Relaxed structures: YRh2Sn

In YRh2Sn, one Sn atom in 8 was replaced by In or Sb. All runs used one cell of 32 atoms, in which the atoms and the lattice relaxed.

YRh2Sn (P63/mmc), relaxed in HSE06:
{"group": "P6_3/mmc", "cell": {"a": 4.454, "c": 8.98}, "sites": [["Rh", "4f", "1/3", "2/3", 0.5778], ["Sn", "2a", 0, 0, 0], ["Y", "2c", "1/3", "2/3", 0.25]]}

YRh2Sn (P63/mmc), relaxed in HSE12:
{"group": "P6_3/mmc", "cell": {"a": 4.45, "c": 8.978}, "sites": [["Rh", "4f", "1/3", "2/3", 0.5764], ["Sn", "2a", 0, 0, 0], ["Y", "2c", "1/3", "2/3", 0.25]]}

In substituting for Sn in YRh2Sn (P63/mmc), 1 in 8, relaxed in r2SCAN:
{"group": "P-3m1", "cell": {"a": 8.923, "c": 8.974}, "sites": [["In", "1a", 0, 0, 0], ["Rh", "2d", "1/3", "2/3", 0.0855], ["Rh", "2d", "1/3", "2/3", 0.4174], ["Rh", "6i", 0.1665, 0.3331, 0.5841], ["Rh", "6i", 0.1681, 0.3362, 0.9159], ["Sn", "1b", 0, 0, 0.5], ["Sn", "3e", 0, 0.5, 0], ["Sn", "3f", 0, 0.5, 0.5], ["Y", "2d", "1/3", "2/3", 0.751], ["Y", "6i", 0.1667, 0.3333, 0.2497]]}

In substituting for Sn in YRh2Sn (P63/mmc), 1 in 8, relaxed in PBEsol:
{"group": "P-3m1", "cell": {"a": 8.893, "c": 8.818}, "sites": [["In", "1a", 0, 0, 0], ["Rh", "2d", "1/3", "2/3", 0.0871], ["Rh", "2d", "1/3", "2/3", 0.4157], ["Rh", "6i", 0.1666, 0.3331, 0.5855], ["Rh", "6i", 0.168, 0.3361, 0.9144], ["Sn", "1b", 0, 0, 0.5], ["Sn", "3e", 0, 0.5, 0], ["Sn", "3f", 0, 0.5, 0.5], ["Y", "2d", "1/3", "2/3", 0.751], ["Y", "6i", 0.1664, 0.3329, 0.2495]]}

In substituting for Sn in YRh2Sn (P63/mmc), 1 in 8, relaxed in HSE06:
{"group": "P-3m1", "cell": {"a": 8.916, "c": 8.961}, "sites": [["In", "1a", 0, 0, 0], ["Rh", "2d", "1/3", "2/3", 0.5771], ["Rh", "2d", "1/3", "2/3", 0.9191], ["Rh", "6i", 0.1665, 0.333, 0.4214], ["Rh", "6i", 0.1681, 0.3363, 0.0785], ["Sn", "1b", 0, 0, 0.5], ["Sn", "3e", 0, 0.5, 0], ["Sn", "3f", 0, 0.5, 0.5], ["Y", "2d", "1/3", "2/3", 0.2491], ["Y", "6i", 0.1667, 0.3333, 0.7501]]}

In substituting for Sn in YRh2Sn (P63/mmc), 1 in 8, relaxed in HSE12:
{"group": "P-3m1", "cell": {"a": 8.905, "c": 8.962}, "sites": [["In", "1a", 0, 0, 0], ["Rh", "2d", "1/3", "2/3", 0.5757], ["Rh", "2d", "1/3", "2/3", 0.92], ["Rh", "6i", 0.1665, 0.333, 0.4231], ["Rh", "6i", 0.1681, 0.3363, 0.0768], ["Sn", "1b", 0, 0, 0.5], ["Sn", "3e", 0, 0.5, 0], ["Sn", "3f", 0, 0.5, 0.5], ["Y", "2d", "1/3", "2/3", 0.2491], ["Y", "6i", 0.1666, 0.3332, 0.75]]}

Sb substituting for Sn in YRh2Sn (P63/mmc), 1 in 8, relaxed in r2SCAN:
{"group": "P-3m1", "cell": {"a": 8.906, "c": 9.004}, "sites": [["Rh", "2d", "1/3", "2/3", 0.0819], ["Rh", "2d", "1/3", "2/3", 0.4151], ["Rh", "6i", 0.1657, 0.3315, 0.916], ["Rh", "6i", 0.1667, 0.3334, 0.5837], ["Sb", "1a", 0, 0, 0], ["Sn", "1b", 0, 0, 0.5], ["Sn", "3e", 0, 0.5, 0], ["Sn", "3f", 0, 0.5, 0.5], ["Y", "2d", "1/3", "2/3", 0.7496], ["Y", "6i", 0.1669, 0.3339, 0.2501]]}

Sb substituting for Sn in YRh2Sn (P63/mmc), 1 in 8, relaxed in PBEsol:
{"group": "P-3m1", "cell": {"a": 8.872, "c": 8.856}, "sites": [["Rh", "2d", "1/3", "2/3", 0.0838], ["Rh", "2d", "1/3", "2/3", 0.4133], ["Rh", "6i", 0.1657, 0.3314, 0.9145], ["Rh", "6i", 0.1667, 0.3334, 0.5851], ["Sb", "1a", 0, 0, 0], ["Sn", "1b", 0, 0, 0.5], ["Sn", "3e", 0, 0.5, 0], ["Sn", "3f", 0, 0.5, 0.5], ["Y", "2d", "1/3", "2/3", 0.7494], ["Y", "6i", 0.1669, 0.3338, 0.2502]]}

Sb substituting for Sn in YRh2Sn (P63/mmc), 1 in 8, relaxed in HSE06:
{"group": "P-3m1", "cell": {"a": 8.903, "c": 8.981}, "sites": [["Rh", "2d", "1/3", "2/3", 0.0743], ["Rh", "2d", "1/3", "2/3", 0.4217], ["Rh", "6i", 0.1655, 0.3309, 0.9217], ["Rh", "6i", 0.1667, 0.3334, 0.5779], ["Sb", "1a", 0, 0, 0], ["Sn", "1b", 0, 0, 0.5], ["Sn", "3e", 0, 0.5, 0], ["Sn", "3f", 0, 0.5, 0.5], ["Y", "2d", "1/3", "2/3", 0.7492], ["Y", "6i", 0.1668, 0.3336, 0.2503]]}

Sb substituting for Sn in YRh2Sn (P63/mmc), 1 in 8, relaxed in HSE12:
{"group": "P-3m1", "cell": {"a": 8.898, "c": 8.969}, "sites": [["Rh", "2d", "1/3", "2/3", 0.5769], ["Rh", "2d", "1/3", "2/3", 0.9278], ["Rh", "6i", 0.1654, 0.3309, 0.077], ["Rh", "6i", 0.1667, 0.3334, 0.4234], ["Sb", "1a", 0, 0, 0], ["Sn", "1b", 0, 0, 0.5], ["Sn", "3e", 0, 0.5, 0], ["Sn", "3f", 0, 0.5, 0.5], ["Y", "2d", "1/3", "2/3", 0.2512], ["Y", "6i", 0.1667, 0.3334, 0.7495]]}
